Relaxed structures: ScAlN2

One point defect at a time was put into ScAlN2: N vacancy (next to 3 Al and 1 Sc); Sc-on-Al antisite; Sc vacancy. The perfect cell has 32 atoms. Its lattice was held, and the atoms relaxed.

ScAlN2 (Pmn21), relaxed in PBE:
{"group": "Pmn2_1", "cell": {"a": 3.338, "b": 5.982, "c": 4.892}, "sites": [["Al", "2a", 0, 0.919, 0.9873], ["N", "2a", 0, 0.6031, 0.9144], ["N", "2a", 0, 0.9438, 0.3754], ["Sc", "2a", 0, 0.5973, 0.4729]]}

A neutral N vacancy (next to 3 Al and 1 Sc) in ScAlN2 (Pmn21), 32-atom cell, spin-polarized, relaxed in PBE:
31
Lattice="0 5.9823 4.8924 0 -5.9822 4.8925 6.6769 0 -4.8924" pbc="T T T"
Sc 6.676 -0.088 -2.568
N 5.117 -2.818 -0.62
N 4.898 3.164 -0.621
N 3.339 -0.134 -0.432
Al 3.455 -2.028 -0.113
Sc 1.669 1.068 -0.115
Sc 5.029 1.088 -0.15
Al 6.561 3.954 -0.113
N 0.013 -2.172 1.777
N 3.325 -2.172 1.777
N 3.328 3.833 1.886
N 5.021 -4.864 2.022
N 4.995 1.118 2.022
N 1.669 1.13 2.082
Sc 3.339 -0.088 2.325
Al 1.669 -2.976 2.383
Al 4.992 -2.984 2.381
Al 5.024 2.998 2.381
Al 1.669 3.008 2.483
N 1.669 -2.841 4.28
N 0.028 -0.133 4.496
N 3.31 -0.133 4.496
Sc 1.669 1.119 4.735
Sc 4.986 1.088 4.743
Al 0.053 -2.005 4.866
Al 3.286 -2.005 4.866
N 0.011 -2.15 6.778
N 1.669 1.135 6.903
Sc 0.005 -0.061 7.185
Sc 3.334 -0.061 7.185
N 0 -0.134 9.353

A neutral Sc-on-Al antisite in ScAlN2 (Pmn21), 32-atom cell, relaxed in PBE:
32
Lattice="0 5.9823 4.8924 0 -5.9822 4.8925 6.6769 0 -4.8924" pbc="T T T"
N 5.045 -2.805 -0.584
N 4.844 3.048 -0.64
N 3.328 -0.147 -0.428
Sc 1.681 1.103 -0.152
Al 3.383 -2.019 -0.057
Sc 4.966 1.055 -0.11
N 3.328 -2.151 1.835
N 3.349 3.831 1.835
N 0 -2.128 1.865
N 5.015 -4.887 2.002
N 1.661 1.095 2.002
N 4.975 1.143 2.039
Sc 3.331 -0.091 2.317
Al 1.663 -2.957 2.4
Al 4.957 -3.013 2.372
Sc 0 -0.072 2.362
Al 1.72 2.97 2.372
Al 5.014 3.025 2.4
N 1.632 -2.805 4.309
N 1.833 3.048 4.253
N 0 -0.107 4.546
N 3.349 -0.147 4.465
Sc 4.996 1.103 4.74
Sc 0 3.968 4.674
Al 3.294 -2.019 4.835
Sc 1.711 1.055 4.782
Al 0 -2.001 4.891
N 0 -2.149 6.842
N 1.702 1.143 6.932
Sc 3.346 -0.091 7.209
Sc 0 -0.013 7.151
N 0 0.022 9.28

A neutral Sc vacancy in ScAlN2 (Pmn21), 32-atom cell, spin-polarized, relaxed in PBE:
31
Lattice="0 5.9823 4.8924 0 -5.9822 4.8925 6.6769 0 -4.8924" pbc="T T T"
N 5.031 -2.814 -0.604
N 4.984 3.168 -0.604
N 3.385 -0.122 -0.499
N 6.603 -0.196 -0.326
Sc 1.669 1.024 -0.259
Al 3.385 -1.963 -0.062
Sc 5.005 1.095 -0.14
Al 6.63 4.019 -0.062
N 0 -2.134 1.83
N 3.339 -2.134 1.83
N 1.669 1.09 1.889
N 3.323 3.781 1.866
N 5.044 -4.857 2.038
N 4.971 1.125 2.038
Al 1.669 -2.974 2.364
Al 5.003 -2.974 2.383
Sc 0.045 -0.05 2.403
Sc 3.293 -0.05 2.403
Al 1.669 2.92 2.379
Al 5.013 3.008 2.383
N 1.669 3.36 4.237
N 1.669 -2.833 4.282
N 6.63 -0.122 4.394
N 3.413 -0.196 4.566
Sc 5.01 1.095 4.752
Al 0.031 -2.064 4.866
Al 3.307 -2.064 4.866
N 0.016 -2.201 6.759
Sc 0.005 -0.069 7.073
Sc 3.333 -0.069 7.073
N 1.669 1.125 7.186
